Relaxed structures: YbMnSb2

One point defect at a time was put into YbMnSb2: Mn vacancy; Sb vacancy (8-fold site); Mn-on-Sb antisite (4-fold site). The perfect cell has 32 atoms. Its lattice was held, and the atoms relaxed.

YbMnSb2 (P4/nmm), spin-polarized, relaxed in PBEsol:
{"group": "P4/nmm", "origin": 2, "cell": {"a": 4.242, "c": 9.967}, "sites": [["Mn", "2a", 0.25, 0.75, 0], ["Sb", "2b", 0.25, 0.75, 0.5], ["Sb", "2c", 0.25, 0.25, 0.8386], ["Yb", "2c", 0.25, 0.25, 0.2586]]}

A neutral Mn vacancy in YbMnSb2 (P4/nmm), 32-atom cell, spin-polarized, relaxed in PBEsol:
{"group": "I-4m2", "cell": {"a": 8.485, "c": 19.933}, "sites": [["Mn", "2b", 0, 0, 0.5], ["Mn", "4f", 0, 0.5, 0.5025], ["Mn", "8g", 0.2389, 0.2389, 0.5], ["Sb", "2c", 0, 0.5, 0.25], ["Sb", "2d", 0, 0.5, 0.75], ["Sb", "4e", 0, 0, 0.2499], ["Sb", "8h", 0.2498, 0.2502, 0.25], ["Sb", "8i", 0, 0.2423, 0.07], ["Sb", "8i", 0, 0.2482, 0.5839], ["Yb", "8i", 0, 0.2456, 0.873], ["Yb", "8i", 0, 0.2568, 0.3717]]}

A neutral Mn vacancy in YbMnSb2 (P4/nmm), 32-atom cell, spin-polarized, relaxed in r2SCAN:
{"group": "I-4m2", "cell": {"a": 8.624, "c": 21.306}, "sites": [["Mn", "2b", 0, 0, 0.5], ["Mn", "4f", 0, 0.5, 0.0021], ["Mn", "8g", 0.2494, 0.2494, 0], ["Sb", "2c", 0, 0.5, 0.25], ["Sb", "2d", 0, 0.5, 0.75], ["Sb", "4e", 0, 0, 0.2511], ["Sb", "8h", 0.2498, 0.2502, 0.75], ["Sb", "8i", 0, 0.2474, 0.0779], ["Sb", "8i", 0, 0.2503, 0.5801], ["Yb", "8i", 0, 0.245, 0.8655], ["Yb", "8i", 0, 0.2567, 0.3653]]}

A neutral Sb vacancy (8-fold site) in YbMnSb2 (P4/nmm), 32-atom cell, spin-polarized, relaxed in PBEsol:
{"group": "I-4m2", "cell": {"a": 8.485, "c": 19.933}, "sites": [["Mn", "2c", 0, 0.5, 0.25], ["Mn", "2d", 0, 0.5, 0.75], ["Mn", "4e", 0, 0, 0.2496], ["Mn", "8h", 0.2499, 0.2501, 0.25], ["Sb", "2b", 0, 0, 0.5], ["Sb", "4f", 0, 0.5, 0.5002], ["Sb", "8g", 0.2378, 0.2378, 0], ["Sb", "8i", 0, 0.2485, 0.3311], ["Sb", "8i", 0, 0.2491, 0.8314], ["Yb", "8i", 0, 0.2505, 0.6187], ["Yb", "8i", 0, 0.2544, 0.1207]]}

A neutral Sb vacancy (8-fold site) in YbMnSb2 (P4/nmm), 32-atom cell, spin-polarized, relaxed in r2SCAN:
{"group": "I-4m2", "cell": {"a": 8.624, "c": 21.306}, "sites": [["Mn", "2c", 0, 0.5, 0.25], ["Mn", "2d", 0, 0.5, 0.75], ["Mn", "4e", 0, 0, 0.2497], ["Mn", "8h", 0.2498, 0.2502, 0.75], ["Sb", "2b", 0, 0, 0.5], ["Sb", "4f", 0, 0.5, 0.5006], ["Sb", "8g", 0.2393, 0.2393, 0], ["Sb", "8i", 0, 0.2487, 0.8308], ["Sb", "8i", 0, 0.2489, 0.3304], ["Yb", "8i", 0, 0.2505, 0.611], ["Yb", "8i", 0, 0.2569, 0.1129]]}

A neutral Mn-on-Sb antisite (4-fold site) in YbMnSb2 (P4/nmm), 32-atom cell, spin-polarized, relaxed in PBEsol:
32
Lattice="0 8.4847 0 -8.4847 0 0 4.2424 4.2424 9.9667" pbc="T T T"
Mn -6.364 2.065 0.073
Mn -6.364 6.42 0.073
Mn -8.426 8.485 0.065
Mn -4.301 8.485 0.065
Sb -4.189 2.157 1.56
Sb -0.053 2.157 1.56
Sb -4.189 6.328 1.56
Sb -0.053 6.328 1.56
Yb -6.364 4.242 2.554
Yb -2.121 4.242 2.617
Yb -6.364 8.485 2.61
Yb -2.121 8.485 2.559
Sb -4.256 4.242 5.023
Sb 0.014 4.242 5.023
Sb -2.121 6.356 5.026
Sb -2.121 10.613 5.026
Sb 2.121 6.385 5.082
Sb -4.235 8.485 5.056
Sb -0.008 8.485 5.056
Sb 2.121 10.584 5.082
Yb -4.202 6.336 7.46
Yb -0.04 6.336 7.46
Yb -4.202 10.633 7.46
Yb -0.04 10.633 7.46
Mn 2.121 8.485 7.896
Sb -2.121 4.242 8.376
Sb -2.121 8.485 8.527
Sb 2.121 4.242 8.569
Mn 2.121 6.794 9.715
Mn 2.121 10.176 9.715
Mn 0.25 8.485 9.8
Mn 3.992 8.485 9.8
